Relaxed structures: V2Pt3Pd

Films of V2Pt3Pd were cut with (010) or (100) faces. Each has the bulk's composition, and bare surfaces. Indices refer to the conventional cell of the ordered crystal (Cmmm). On the tetragonal axes of the simpler crystal in which V and Pd aren't told apart, (010) is of the type {110} and (100) is of the type {110}. The in-plane lattice was held at the bulk's, and all atoms relaxed.

The (010) surface of V2Pt3Pd (Cmmm), 11.4 Å film, spin-polarized, relaxed in PBEsol:
12
Lattice="3.848 0 0 0 3.8473 0 0 0 22.6642" pbc="T T F"
V 0 0 6.574
Pt 1.924 1.924 6.555
Pt 1.924 0 8.473
Pd 0 1.924 8.456
Pt 1.924 1.924 10.415
V 0 0 10.46
Pt 1.924 0 12.249
V 0 1.924 12.204
Pd 0 0 14.208
Pt 1.924 1.924 14.192
Pt 1.924 0 16.109
V 0 1.924 16.09

The (100) surface of V2Pt3Pd (Cmmm), 7.7 Å film, relaxed in PBEsol:
24
Lattice="11.4387 0 0 0 3.848 0 0 0 18.7712" pbc="T T F"
Pd 5.719 0 6.47
Pt 0 1.924 6.539
Pt 3.699 1.924 6.536
Pt 7.739 1.924 6.536
V 1.952 0 6.671
V 9.487 0 6.671
V 3.76 0 8.228
V 7.678 0 8.228
Pd 0 0 8.447
Pt 1.916 1.924 8.446
Pt 5.719 1.924 8.372
Pt 9.523 1.924 8.446
Pd 5.719 0 10.324
Pt 3.803 1.924 10.326
Pt 7.636 1.924 10.326
Pt 0 1.924 10.399
V 1.959 0 10.543
V 9.48 0 10.543
V 3.768 0 12.1
V 7.671 0 12.1
Pt 2.02 1.924 12.235
Pt 5.719 1.924 12.232
Pt 9.419 1.924 12.235
Pd 0 0 12.302
